Relaxed structures: Na2AgSbCl6

In Na2AgSbCl6, one Ag atom in 4 was replaced by Mg or Mn. All runs used one cell of 40 atoms, in which the atoms and the lattice relaxed.

Na2AgSbCl6 (R3), relaxed in HSE06:
{"group": "R3", "cell": {"a": 6.993, "c": 18.704}, "sites": [["Ag", "3a", 0, 0, 0.8004], ["Cl", "9b", 0.0105, 0.3707, 0.5676], ["Cl", "9b", 0.0115, 0.7099, 0.3979], ["Na", "3a", 0, 0, 0.5093], ["Na", "3a", 0, 0, 0.9995], ["Sb", "3a", 0, 0, 0.3093]]}

Mg substituting for Ag in Na2AgSbCl6 (R3), 1 in 4, spin-polarized, relaxed in r2SCAN:
{"group": "R3", "cell": {"a": 13.821, "c": 18.662}, "sites": [["Ag", "9b", 0.1654, 0.8318, 0.5322], ["Cl", "9b", 0.0027, 0.8561, 0.1049], ["Cl", "9b", 0.0052, 0.1532, 0.6017], ["Cl", "9b", 0.0053, 0.8209, 0.4341], ["Cl", "9b", 0.0055, 0.6525, 0.6019], ["Cl", "9b", 0.0073, 0.3186, 0.4334], ["Cl", "9b", 0.0135, 0.1894, 0.9351], ["Cl", "9b", 0.1611, 0.0102, 0.2596], ["Cl", "9b", 0.1734, 0.1557, 0.7664], ["Mg", "3a", 0, 0, 0.1908], ["Na", "3a", 0, 0, 0.4948], ["Na", "3a", 0, 0, 0.9964], ["Na", "9b", 0.0004, 0.4972, 0.4948], ["Na", "9b", 0.0031, 0.5012, 0.9991], ["Sb", "3a", 0, 0, 0.6916], ["Sb", "9b", 0.1675, 0.8317, 0.0257]]}

Mg substituting for Ag in Na2AgSbCl6 (R3), 1 in 4, spin-polarized, relaxed in PBEsol (doubtful):
{"group": "R3", "cell": {"a": 13.763, "c": 18.512}, "sites": [["Ag", "9b", 0.1661, 0.8324, 0.5314], ["Cl", "9b", 0.0061, 0.8176, 0.435], ["Cl", "9b", 0.0068, 0.3152, 0.4348], ["Cl", "9b", 0.0091, 0.6552, 0.6007], ["Cl", "9b", 0.0102, 0.156, 0.6015], ["Cl", "9b", 0.0118, 0.8607, 0.1063], ["Cl", "9b", 0.0118, 0.1908, 0.9345], ["Cl", "9b", 0.1639, 0.0168, 0.2626], ["Cl", "9b", 0.1739, 0.1515, 0.7679], ["Mg", "3a", 0, 0, 0.1928], ["Na", "3a", 0, 0, 0.4931], ["Na", "3a", 0, 0, 0.9946], ["Na", "9b", 0.0009, 0.4986, 0.492], ["Na", "9b", 0.0019, 0.5002, 0.9975], ["Sb", "3a", 0, 0, 0.6915], ["Sb", "9b", 0.1664, 0.8313, 0.0252]]}

Mn substituting for Ag in Na2AgSbCl6 (R3), 1 in 4, spin-polarized, relaxed in r2SCAN:
{"group": "R3", "cell": {"a": 13.822, "c": 18.639}, "sites": [["Ag", "9b", 0.1654, 0.8319, 0.532], ["Cl", "9b", 0.0048, 0.1529, 0.6014], ["Cl", "9b", 0.005, 0.6524, 0.6013], ["Cl", "9b", 0.0053, 0.8205, 0.4342], ["Cl", "9b", 0.006, 0.8578, 0.1056], ["Cl", "9b", 0.0066, 0.3185, 0.433], ["Cl", "9b", 0.0134, 0.189, 0.9345], ["Cl", "9b", 0.1606, 0.0117, 0.2625], ["Cl", "9b", 0.1733, 0.1563, 0.7661], ["Mn", "3a", 0, 0, 0.1902], ["Na", "3a", 0, 0, 0.4942], ["Na", "3a", 0, 0, 0.9967], ["Na", "9b", 0.0027, 0.5012, 0.9994], ["Na", "9b", 0.1643, 0.3342, 0.8278], ["Sb", "3a", 0, 0, 0.6913], ["Sb", "9b", 0.1676, 0.8314, 0.025]]}

Mn substituting for Ag in Na2AgSbCl6 (R3), 1 in 4, spin-polarized, relaxed in PBEsol:
{"group": "R3", "cell": {"a": 13.757, "c": 18.392}, "sites": [["Ag", "9b", 0.0001, 0.5004, 0.1977], ["Cl", "9b", 0.0064, 0.8172, 0.4357], ["Cl", "9b", 0.007, 0.3169, 0.434], ["Cl", "9b", 0.0085, 0.1553, 0.6008], ["Cl", "9b", 0.0104, 0.6559, 0.6013], ["Cl", "9b", 0.0115, 0.1907, 0.934], ["Cl", "9b", 0.0146, 0.864, 0.1079], ["Cl", "9b", 0.1598, 0.0179, 0.2646], ["Cl", "9b", 0.1738, 0.1528, 0.7675], ["Mn", "3a", 0, 0, 0.1909], ["Na", "3a", 0, 0, 0.4918], ["Na", "3a", 0, 0, 0.9947], ["Na", "9b", 0.0031, 0.5012, 0.9966], ["Na", "9b", 0.1668, 0.3355, 0.8255], ["Sb", "3a", 0, 0, 0.6914], ["Sb", "9b", 0.1673, 0.8317, 0.025]]}

Mn substituting for Ag in Na2AgSbCl6 (R3), 1 in 4, spin-polarized, relaxed in HSE06:
{"group": "R3", "cell": {"a": 13.946, "c": 18.755}, "sites": [["Ag", "9b", 0.1663, 0.8316, 0.5341], ["Cl", "9b", 0.0041, 0.8195, 0.4331], ["Cl", "9b", 0.005, 0.6508, 0.6026], ["Cl", "9b", 0.0054, 0.151, 0.6025], ["Cl", "9b", 0.0059, 0.3167, 0.4323], ["Cl", "9b", 0.0073, 0.8585, 0.1057], ["Cl", "9b", 0.0164, 0.1911, 0.9352], ["Cl", "9b", 0.1632, 0.0152, 0.2622], ["Cl", "9b", 0.1726, 0.1549, 0.7653], ["Mn", "3a", 0, 0, 0.1912], ["Na", "3a", 0, 0, 0.4928], ["Na", "3a", 0, 0, 0.9968], ["Na", "9b", 0.003, 0.5009, 0.9986], ["Na", "9b", 0.1643, 0.334, 0.8257], ["Sb", "3a", 0, 0, 0.6914], ["Sb", "9b", 0.1674, 0.8309, 0.0253]]}
